Relaxed structures: CaMg2Bi2

In CaMg2Bi2, every Bi atom was replaced by As or Sb. Each began in the structure of CaMg2Bi2, and the atoms and the lattice relaxed within its symmetry.

CaMg2Sb2 (P-3m1), held on the lattice of CaMg2Bi2, relaxed in r2SCAN (VASP):
{"group": "P-3m1", "cell": {"a": 4.747, "c": 7.706}, "sites": [["Ca", "1a", 0, 0, 0], ["Mg", "2d", "1/3", "2/3", 0.6309], ["Sb", "2d", "1/3", "2/3", 0.2489]]}
